Tetragonal LiCd2InTe4 from first principles

The starting structure is a calculated one, made by putting other elements into a structure from the Materials Project or the Crystallography Open Database and relaxing it with the learned potential PET-OMat.

HSE06: hybrid DFT (our DFT code), gave the structure
r2SCAN: meta-GGA DFT (our DFT code), relaxed for itself
PET-MAD-S 1.6+D3(BJ): machine-learned potential, relaxed for itself
DD-r2SCANH: dielectric-dependent hybrid DFT (VASP), at the HSE06 geometry

Computing times, on virtual CPUs of a shared AMD EPYC server
Method | k-points | One run
HSE06 (our DFT code) | 3×3×3 | 54 s on 2 CPUs
r2SCAN (our DFT code) | 6×6×6 | 1.8 min on 1 CPU
LAK (VASP) | 6×6×6 | not given
DD-r2SCANH (VASP) | 3×3×3 | not given
PET-MAD-S 1.6+D3(BJ) | n/a | under 1 s on 1 CPU
One run is the wall time to compute the 8-atom cell from scratch, at fixed geometry with those k-points, plus any analysis of its bands, orbitals and charges, which differs between methods. One run of DD-r2SCANH (VASP) leaves out the run for its permittivity. Semilocal runs correct the energies, forces and stresses of HSE06 (our DFT code) for a coarse k-mesh, and a single run's time leaves them out.

Spin-orbit coupling is left out of the properties listed below, though the crystal holds Te. DD-r2SCANH is a dielectric-dependent global hybrid on r2SCAN, whose share of exact exchange is 1/ε∞. By the cell's electronic permittivity in r2SCAN, 1/ε∞ is 14.5%. The HSE06 k-mesh is coarse, which can put its gap about 0.05 eV off.

Tetragonal, I-42m (No. 121), with a = 6.523 Å, c = 12.878 Å
Li 2a (0, 0, 0)
Cd 4d (0, 1/2, 1/4)
In 2b (0, 0, 1/2)
Te 8i (0.253, 0.253, 0.3787)

Li has 4 Te at 2.77 Å; Cd has 4 Te at 2.84 Å; In has 4 Te at 2.81 Å.

At 0 K, HSE06 finds no imaginary vibration at the zone centre.

Property | Method and value
Band gap (eV) | HSE06 gives 1.94, r2SCAN gives 1.59, DD-r2SCANH gives 2.28
Formation energy (eV/atom) | HSE06 gives −0.686, r2SCAN gives −0.677, PET-MAD-S 1.6+D3(BJ) gives −0.669
Volume per atom (Å³) | HSE06 gives 34.25, r2SCAN gives 34.28, PET-MAD-S 1.6+D3(BJ) gives 33.31
Bulk modulus (GPa) | PET-MAD-S 1.6+D3(BJ) gives 33
Harmonic-mean electron mass (m_e) | r2SCAN gives 0.156
Harmonic-mean hole mass (m_e) | r2SCAN gives 0.31
Shear modulus (GPa) | PET-MAD-S 1.6+D3(BJ) gives 13

In HSE06 the gap is direct. N12 in the program VASP disagrees on the formation energy, giving −0.457 eV/atom. Local-orbital optB88-vdW in the program CP2K disagrees on the band gap, giving 0.92 eV.